Relaxed structures: CdHOBr

Biaxial strain was applied to CdHOBr in the (0001) plane. Positive strain is tensile. The atoms and the rest of the lattice relaxed, so that the only stress is the imposed one.

CdHOBr (P63mc), relaxed in vdW-DF2 (VASP):
{"group": "P6_3mc", "cell": {"a": 3.894, "c": 11.079}, "sites": [["Br", "2b", "1/3", "2/3", 0.3242], ["Cd", "2b", "1/3", "2/3", 0.9954], ["H", "2a", 0, 0, 0.1557], ["O", "2a", 0, 0, 0.0672]]}

CdHOBr (P63mc), relaxed in r2SCAN+D3(BJ) (our DFT code):
{"group": "P6_3mc", "cell": {"a": 3.756, "c": 10.51}, "sites": [["Br", "2b", "1/3", "2/3", 0.3208], ["Cd", "2b", "1/3", "2/3", 0.9964], ["H", "2a", 0, 0, 0.1588], ["O", "2a", 0, 0, 0.0666]]}

CdHOBr (P63mc), +1.5% biaxial strain in the (0001) plane, relaxed in r2SCAN (our DFT code):
{"group": "P6_3mc", "cell": {"a": 3.823, "c": 10.491}, "sites": [["Br", "2b", "1/3", "2/3", 0.3229], ["Cd", "2b", "1/3", "2/3", 0.9973], ["H", "2a", 0, 0, 0.1574], ["O", "2a", 0, 0, 0.065]]}

CdHOBr (P63mc), +1.5% biaxial strain in the (0001) plane, relaxed in PBEsol (our DFT code):
{"group": "P6_3mc", "cell": {"a": 3.789, "c": 10.395}, "sites": [["Br", "2b", "1/3", "2/3", 0.3217], ["Cd", "2b", "1/3", "2/3", 0.996], ["H", "2a", 0, 0, 0.1598], ["O", "2a", 0, 0, 0.0651]]}

CdHOBr (P63mc), +1.5% biaxial strain in the (0001) plane, relaxed in vdW-DF2 (VASP):
{"group": "P6_3mc", "cell": {"a": 3.953, "c": 10.889}, "sites": [["Br", "2b", "1/3", "2/3", 0.3238], ["Cd", "2b", "1/3", "2/3", 0.9967], ["H", "2a", 0, 0, 0.1561], ["O", "2a", 0, 0, 0.066]]}

CdHOBr (P63mc), +3% biaxial strain in the (0001) plane, relaxed in r2SCAN (our DFT code):
{"group": "P6_3mc", "cell": {"a": 3.88, "c": 10.278}, "sites": [["Br", "2b", "1/3", "2/3", 0.3219], ["Cd", "2b", "1/3", "2/3", 0.9992], ["H", "2a", 0, 0, 0.1579], ["O", "2a", 0, 0, 0.0636]]}

CdHOBr (P63mc), +3% biaxial strain in the (0001) plane, relaxed in PBEsol (our DFT code):
{"group": "P6_3mc", "cell": {"a": 3.845, "c": 10.181}, "sites": [["Br", "2b", "1/3", "2/3", 0.3209], ["Cd", "2b", "1/3", "2/3", 0.9979], ["H", "2a", 0, 0, 0.1603], ["O", "2a", 0, 0, 0.0636]]}

CdHOBr (P63mc), +3% biaxial strain in the (0001) plane, relaxed in vdW-DF2 (VASP):
{"group": "P6_3mc", "cell": {"a": 4.011, "c": 10.694}, "sites": [["Br", "2b", "1/3", "2/3", 0.3233], ["Cd", "2b", "1/3", "2/3", 0.9981], ["H", "2a", 0, 0, 0.1564], ["O", "2a", 0, 0, 0.0647]]}

CdHOBr (P63mc), +4.5% biaxial strain in the (0001) plane, relaxed in r2SCAN (our DFT code):
{"group": "P6_3mc", "cell": {"a": 3.936, "c": 10.067}, "sites": [["Br", "2b", "1/3", "2/3", 0.3207], ["Cd", "2b", "1/3", "2/3", 0.0014], ["H", "2a", 0, 0, 0.1584], ["O", "2a", 0, 0, 0.0621]]}

CdHOBr (P63mc), +4.5% biaxial strain in the (0001) plane, relaxed in PBEsol (our DFT code):
{"group": "P6_3mc", "cell": {"a": 3.901, "c": 9.968}, "sites": [["Br", "2b", "1/3", "2/3", 0.3199], ["Cd", "2b", "1/3", "2/3", 0.9999], ["H", "2a", 0, 0, 0.1607], ["O", "2a", 0, 0, 0.0621]]}

CdHOBr (P63mc), +4.5% biaxial strain in the (0001) plane, relaxed in vdW-DF2 (VASP):
{"group": "P6_3mc", "cell": {"a": 4.069, "c": 10.489}, "sites": [["Br", "2b", "1/3", "2/3", 0.3225], ["Cd", "2b", "1/3", "2/3", 0.9998], ["H", "2a", 0, 0, 0.1569], ["O", "2a", 0, 0, 0.0634]]}

CdHOBr (P63mc), +4.5% biaxial strain in the (0001) plane, relaxed in r2SCAN+D3(BJ) (our DFT code):
{"group": "P6_3mc", "cell": {"a": 3.925, "c": 9.926}, "sites": [["Br", "2b", "1/3", "2/3", 0.3187], ["Cd", "2b", "1/3", "2/3", 0.0022], ["H", "2a", 0, 0, 0.1596], ["O", "2a", 0, 0, 0.062]]}

CdHOBr (P63mc), +4.5% biaxial strain in the (0001) plane, other dimensions held, relaxed in r2SCAN (our DFT code):
{"group": "P6_3mc", "cell": {"a": 3.936, "c": 10.699}, "sites": [["Br", "2b", "1/3", "2/3", 0.3299], ["Cd", "2b", "1/3", "2/3", 0.9969], ["H", "2a", 0, 0, 0.1532], ["O", "2a", 0, 0, 0.0626]]}

CdHOBr (P63mc), +4.5% biaxial strain in the (0001) plane, other dimensions held, relaxed in PBEsol (our DFT code):
{"group": "P6_3mc", "cell": {"a": 3.901, "c": 10.602}, "sites": [["Br", "2b", "1/3", "2/3", 0.3292], ["Cd", "2b", "1/3", "2/3", 0.9956], ["H", "2a", 0, 0, 0.1553], ["O", "2a", 0, 0, 0.0625]]}

CdHOBr (P63mc), +4.5% biaxial strain in the (0001) plane, other dimensions held, relaxed in vdW-DF2 (VASP):
{"group": "P6_3mc", "cell": {"a": 4.069, "c": 11.078}, "sites": [["Br", "2b", "1/3", "2/3", 0.3302], ["Cd", "2b", "1/3", "2/3", 0.9965], ["H", "2a", 0, 0, 0.1522], ["O", "2a", 0, 0, 0.0637]]}
